Relaxed structures: WMoN2

The amount of Sb in WMoN2 was varied, by putting it in place of one Mo atom in cells of 36 and 16 atoms. In each cell the atoms and the lattice relaxed.

Sb substituting for Mo in WMoN2 (P3m1), 11.1% Sb, relaxed in PBEsol (VASP):
{"group": "R3m", "cell": {"a": 8.753, "c": 19.153}, "sites": [["Mo", "3a", 0, 0, 0.1739], ["Mo", "3a", 0, 0, 0.4981], ["Mo", "18c", 0.0072, 0.3363, 0.5062], ["N", "3a", 0, 0, 0.0702], ["N", "3a", 0, 0, 0.3964], ["N", "3a", 0, 0, 0.711], ["N", "9b", 0.2077, 0.4154, 0.576], ["N", "9b", 0.2178, 0.1089, 0.5601], ["N", "9b", 0.222, 0.111, 0.2332], ["N", "18c", 0.0116, 0.337, 0.4011], ["Sb", "3a", 0, 0, 0.8207], ["W", "9b", 0.2159, 0.4318, 0.3295], ["W", "9b", 0.2193, 0.4386, 0.6759], ["W", "9b", 0.2214, 0.4427, 0.0039]]}

Sb substituting for Mo in WMoN2 (P3m1), 25% Sb, relaxed in PBEsol (VASP):
{"group": "P3m1", "cell": {"a": 5.87, "c": 6.46}, "sites": [["Mo", "3d", 0.0014, 0.5007, 0.1444], ["N", "1a", 0, 0, 0.5232], ["N", "1b", "1/3", "2/3", 0.9609], ["N", "3d", 0.0061, 0.503, 0.4605], ["N", "3d", 0.361, 0.1805, 0.9564], ["Sb", "1a", 0, 0, 0.198], ["W", "1b", "1/3", "2/3", 0.6519], ["W", "3d", 0.3535, 0.1767, 0.6607]]}
